Relaxed structures: Sc3InAlN5

Films of Sc3InAlN5 with (010) faces were cut to different thicknesses. Each has the bulk's composition, and bare surfaces. Indices refer to the conventional cell of the ordered crystal (Imm2). The in-plane lattice was held at the bulk's, and all atoms relaxed.

The (010) surface of Sc3InAlN5 (Imm2), 4.5 Å film, relaxed in PBE (VASP):
20
Lattice="3.167 0 0 0 15.7571 0 0 0 15.2612" pbc="T T F"
N 0 9.406 6.349
In 1.583 11.062 6.301
Sc 1.583 7.833 6.43
N 0 12.727 6.427
N 0 2.993 6.634
N 0 6.237 6.578
Sc 1.583 14.308 6.559
N 0 0.149 6.708
Sc 1.583 4.593 6.662
Al 1.583 1.599 6.888
Al 0 9.477 8.373
N 1.583 8.028 8.553
N 1.583 10.872 8.628
Sc 0 12.472 8.599
Sc 0 6.43 8.702
N 1.583 14.115 8.684
N 1.583 4.848 8.834
Sc 0 15.711 8.831
N 1.583 1.528 8.912
In 0 3.184 8.96

The (010) surface of Sc3InAlN5 (Imm2), 6.8 Å film, relaxed in PBE (VASP):
30
Lattice="3.167 0 0 0 15.7571 0 0 0 17.5223" pbc="T T F"
N 0 2.988 6.493
N 0 6.252 6.55
In 1.583 11.055 6.469
N 0 12.718 6.475
Sc 1.583 14.27 6.528
N 0 0.121 6.554
Sc 1.583 4.664 6.553
Sc 1.583 7.893 6.591
N 0 9.409 6.604
Al 1.583 1.556 6.711
Sc 0 0.006 8.761
N 1.583 1.508 8.761
In 0 3.151 8.761
N 1.583 4.815 8.761
Sc 0 6.331 8.761
N 1.583 7.97 8.761
Al 0 9.482 8.761
N 1.583 10.909 8.761
Sc 0 12.543 8.761
N 1.583 14.152 8.761
Al 1.583 1.556 10.811
Sc 1.583 7.893 10.931
N 0 9.409 10.919
N 0 0.121 10.968
N 0 2.988 11.03
Sc 1.583 4.664 10.969
N 0 6.252 10.973
N 0 12.718 11.047
Sc 1.583 14.27 10.995
In 1.583 11.055 11.054

The (010) surface of Sc3InAlN5 (Imm2), 9.0 Å film, relaxed in PBE (VASP):
40
Lattice="3.167 0 0 0 15.7571 0 0 0 19.7835" pbc="T T F"
In 1.583 11.056 6.423
N 0 2.981 6.535
N 0 6.241 6.54
Sc 1.583 7.862 6.541
N 0 12.729 6.47
Sc 1.583 14.306 6.546
N 0 0.138 6.609
Sc 1.583 4.646 6.575
N 0 9.408 6.55
Al 1.583 1.567 6.763
N 1.583 7.974 8.696
Al 0 9.447 8.659
N 1.583 10.887 8.719
Sc 0 12.566 8.708
N 1.583 14.153 8.739
Sc 0 0.043 8.825
N 1.583 1.514 8.842
In 0 3.146 8.815
N 1.583 4.823 8.766
Sc 0 6.327 8.753
N 0 9.393 10.942
N 0 6.274 11.045
Sc 1.583 7.922 10.958
In 1.583 11.024 10.968
N 0 12.702 11.018
Sc 1.583 14.206 11.03
N 0 0.095 11.088
Al 1.583 1.568 11.125
N 0 3.008 11.064
Sc 1.583 4.688 11.076
Al 0 9.446 13.021
N 1.583 1.529 13.233
Sc 0 6.427 13.237
N 1.583 8.017 13.175
N 1.583 10.859 13.249
Sc 0 12.524 13.208
N 1.583 14.12 13.244
Sc 0 15.741 13.242
N 1.583 4.85 13.313
In 0 3.178 13.36
